Relaxed structures: Sc3Au2Zn4

In Sc3Au2Zn4, a fraction x of the Zn atoms was replaced by Al. Every composition used one cell of 9 atoms with 4 of these sites, and the atoms and the lattice relaxed.

Sc3Au2AlZn3 (Cm), relaxed in PBEsol:
{"group": "Cm", "cell": {"a": 9.833, "b": 4.373, "c": 8.261, "beta": 118.6}, "sites": [["Al", "2a", 0.0713, 0, 0.404], ["Au", "2a", 0.1089, 0.5, 0.2751], ["Au", "2a", 0.375, 0, 0.7125], ["Sc", "2a", 0.0025, 0, 0.9895], ["Sc", "2a", 0.1614, 0.5, 0.6817], ["Sc", "2a", 0.3359, 0, 0.3289], ["Zn", "2a", 0.2268, 0.5, 0.0565], ["Zn", "2a", 0.2943, 0, 0.9654], ["Zn", "2a", 0.4238, 0.5, 0.5864]]}

Sc3Au2AlZn3 (Cm), relaxed in r2SCAN+SOC:
{"group": "Cm", "cell": {"a": 9.889, "b": 4.378, "c": 8.309, "beta": 117.93}, "sites": [["Al", "2a", 0.0753, 0, 0.4072], ["Au", "2a", 0.1077, 0.5, 0.2742], ["Au", "2a", 0.374, 0, 0.7118], ["Sc", "2a", 0.0025, 0, 0.99], ["Sc", "2a", 0.1612, 0.5, 0.6819], ["Sc", "2a", 0.3366, 0, 0.3286], ["Zn", "2a", 0.2245, 0.5, 0.0549], ["Zn", "2a", 0.2961, 0, 0.9667], ["Zn", "2a", 0.4221, 0.5, 0.5847]]}

Sc3Au2Al2Zn2 (Cm), relaxed in PBEsol:
{"group": "Cm", "cell": {"a": 9.837, "b": 4.405, "c": 8.294, "beta": 118.56}, "sites": [["Al", "2a", 0.0707, 0, 0.4042], ["Al", "2a", 0.3019, 0, 0.9683], ["Au", "2a", 0.0997, 0.5, 0.2675], ["Au", "2a", 0.3762, 0, 0.7145], ["Sc", "2a", 0.0074, 0, 0.9907], ["Sc", "2a", 0.1617, 0.5, 0.6768], ["Sc", "2a", 0.3347, 0, 0.3359], ["Zn", "2a", 0.2205, 0.5, 0.0509], ["Zn", "2a", 0.4271, 0.5, 0.5912]]}

Sc3Au2Al2Zn2 (Cm), relaxed in r2SCAN+SOC:
{"group": "Cm", "cell": {"a": 9.88, "b": 4.403, "c": 8.35, "beta": 117.62}, "sites": [["Al", "2a", 0.0766, 0, 0.4096], ["Al", "2a", 0.3069, 0, 0.9727], ["Au", "2a", 0.0969, 0.5, 0.2652], ["Au", "2a", 0.3747, 0, 0.7142], ["Sc", "2a", 0.008, 0, 0.9902], ["Sc", "2a", 0.1614, 0.5, 0.6784], ["Sc", "2a", 0.3354, 0, 0.3353], ["Zn", "2a", 0.2175, 0.5, 0.0474], ["Zn", "2a", 0.4226, 0.5, 0.5869]]}

Sc3Au2Al3Zn (Cm), relaxed in PBEsol:
{"group": "Cm", "cell": {"a": 9.826, "b": 4.398, "c": 8.415, "beta": 118.98}, "sites": [["Al", "2a", 0.0854, 0, 0.4169], ["Al", "2a", 0.2995, 0, 0.9647], ["Al", "2a", 0.4127, 0.5, 0.5842], ["Au", "2a", 0.1091, 0.5, 0.2737], ["Au", "2a", 0.3813, 0, 0.7195], ["Sc", "2a", 0.0069, 0, 0.9991], ["Sc", "2a", 0.1582, 0.5, 0.6806], ["Sc", "2a", 0.3385, 0, 0.3237], ["Zn", "2a", 0.2082, 0.5, 0.0377]]}

Sc3Au2Al3Zn (Cm), relaxed in r2SCAN+SOC:
{"group": "Cm", "cell": {"a": 9.857, "b": 4.396, "c": 8.471, "beta": 118.19}, "sites": [["Al", "2a", 0.0904, 0, 0.4221], ["Al", "2a", 0.3042, 0, 0.9686], ["Al", "2a", 0.4066, 0.5, 0.5787], ["Au", "2a", 0.1084, 0.5, 0.2732], ["Au", "2a", 0.3803, 0, 0.7193], ["Sc", "2a", 0.0078, 0, 0.9983], ["Sc", "2a", 0.1569, 0.5, 0.6821], ["Sc", "2a", 0.3392, 0, 0.3228], ["Zn", "2a", 0.2061, 0.5, 0.0348]]}
